Relaxed structures: Cd2Zn3O5

Biaxial strain was applied to Cd2Zn3O5 in the (10-10) plane. Positive strain is tensile. Indices refer to the conventional cell of the ordered crystal (R3m). The atoms and the rest of the lattice relaxed, so that the only stress is the imposed one.

Cd2Zn3O5 (R3m), relaxed in PBE (VASP):
{"group": "R3m", "cell": {"a": 3.391, "c": 42.578}, "sites": [["Cd", "3a", 0, 0, 0.8001], ["Cd", "3a", 0, 0, 0.9974], ["O", "3a", 0, 0, 0.1563], ["O", "3a", 0, 0, 0.3536], ["O", "3a", 0, 0, 0.5504], ["O", "3a", 0, 0, 0.7477], ["O", "3a", 0, 0, 0.9451], ["Zn", "3a", 0, 0, 0.2025], ["Zn", "3a", 0, 0, 0.3998], ["Zn", "3a", 0, 0, 0.5971]]}

Cd2Zn3O5 (R3m), -1.5% biaxial strain in the (10-10) plane, relaxed in PBE (VASP):
{"group": "Cm", "cell": {"a": 5.979, "b": 3.34, "c": 14.159, "beta": 99.18}, "sites": [["Cd", "2a", 0.3029, 0.5, 0.4008], ["Cd", "2a", 0.4998, 0.5, 0.9928], ["O", "2a", 0.049, 0.5, 0.6504], ["O", "2a", 0.1557, 0, 0.4683], ["O", "2a", 0.2459, 0.5, 0.2423], ["O", "2a", 0.3526, 0, 0.0603], ["O", "2a", 0.4426, 0.5, 0.8343], ["Zn", "2a", 0.0972, 0.5, 0.792], ["Zn", "2a", 0.2038, 0, 0.6084], ["Zn", "2a", 0.4006, 0, 0.2004]]}

Cd2Zn3O5 (R3m), +1.5% biaxial strain in the (10-10) plane, relaxed in PBE (VASP):
{"group": "Cm", "cell": {"a": 5.769, "b": 3.442, "c": 14.494, "beta": 96.43}, "sites": [["Cd", "2a", 0.2978, 0.5, 0.3997], ["Cd", "2a", 0.4951, 0.5, 0.9918], ["O", "2a", 0.0518, 0.5, 0.6519], ["O", "2a", 0.1571, 0, 0.4693], ["O", "2a", 0.2494, 0.5, 0.2439], ["O", "2a", 0.3544, 0, 0.0613], ["O", "2a", 0.4466, 0.5, 0.836], ["Zn", "2a", 0.0966, 0.5, 0.7908], ["Zn", "2a", 0.2018, 0, 0.6066], ["Zn", "2a", 0.3994, 0, 0.1987]]}

Cd2Zn3O5 (R3m), +3% biaxial strain in the (10-10) plane, relaxed in PBE (VASP):
{"group": "Cm", "cell": {"a": 5.668, "b": 3.492, "c": 14.661, "beta": 94.88}, "sites": [["Cd", "2a", 0.0067, 0, 0.0084], ["Cd", "2a", 0.2037, 0, 0.6007], ["O", "2a", 0.0528, 0, 0.1633], ["O", "2a", 0.1447, 0.5, 0.9382], ["O", "2a", 0.2495, 0, 0.7554], ["O", "2a", 0.3417, 0.5, 0.5304], ["O", "2a", 0.447, 0, 0.3476], ["Zn", "2a", 0.1009, 0.5, 0.802], ["Zn", "2a", 0.2986, 0.5, 0.3942], ["Zn", "2a", 0.4042, 0, 0.2098]]}

Cd2Zn3O5 (R3m), +3% biaxial strain in the (10-10) plane, other dimensions held, relaxed in PBE (VASP):
{"group": "Cm", "cell": {"a": 5.873, "b": 3.492, "c": 14.749, "beta": 97.63}, "sites": [["Cd", "2a", 0.295, 0.5, 0.4005], ["Cd", "2a", 0.4934, 0.5, 0.9929], ["O", "2a", 0.0519, 0.5, 0.6517], ["O", "2a", 0.1562, 0, 0.4686], ["O", "2a", 0.2504, 0.5, 0.2441], ["O", "2a", 0.3545, 0, 0.0609], ["O", "2a", 0.449, 0.5, 0.8364], ["Zn", "2a", 0.0985, 0.5, 0.7906], ["Zn", "2a", 0.2012, 0, 0.606], ["Zn", "2a", 0.3998, 0, 0.1984]]}
